Computed properties of Hf3Nb2Se10 (I4/mmm)

This crystal was derived from Hf3Zr2O10 (I4/mmm; itself made from HfO2 by substitution) by replacing Zr by Nb, then replacing O by Se.

We optimised the atoms and lattice with plane-wave r2SCAN in VASP, keeping the symmetry. For comparison we relaxed it with PBEsol (VASP), the machine-learned potential MACE-MPA-0 and SCAN (VASP).

Computing times, on virtual CPUs of a shared Intel Xeon server
Method | k-points | One run
r2SCAN (VASP) | 6×6×6 | 3.3 min on 8 CPUs
PBEsol (VASP) | 6×6×6 | 2.7 min on 6 CPUs
SCAN (VASP) | 6×6×6 | 6.3 min on 12 CPUs
MACE-MPA-0 | n/a | under 1 s on 1 CPU
One run is the wall time to compute the 15-atom cell from scratch, at fixed geometry with those k-points, plus any analysis of its bands, orbitals and charges, which differs between methods.

A machine-learned potential finds that this structure, once disturbed, distorts and gains at least 187 meV per atom. The density of states is a broadened average over interpolated bands, and can be 20% or more from the value at the Fermi level itself.

The crystal is tetragonal, I4/mmm (No. 139), with a = 4.574 Å, c = 32.244 Å. Its sites are Se 8g (0, 1/2, 0.0507), 8g (0, 1/2, 0.1486), 4d (0, 1/2, 1/4); Nb 4e (0, 0, 0.4011); Hf 2a (0, 0, 0), 4e (0, 0, 0.1991).

Property | Method and value
Formation energy (eV/atom) | r2SCAN gives −0.816, PBEsol gives −0.714, MACE-MPA-0 gives −0.742, SCAN gives −0.738
Volume per atom (Å³) | r2SCAN gives 22.48, PBEsol gives 21.83, MACE-MPA-0 gives 22.83, SCAN gives 22.35
Density of states within 0.4 eV of E_F (states/eV per atom) | r2SCAN gives 0.74, PBEsol gives 0.78, SCAN gives 0.74

It has no band gap in r2SCAN, and the states at the Fermi level are mainly Nb d.

At 0 K, local-orbital PBEsol in the program CP2K finds it unstable, with imaginary vibration at the zone centre (down to 128i cm⁻¹).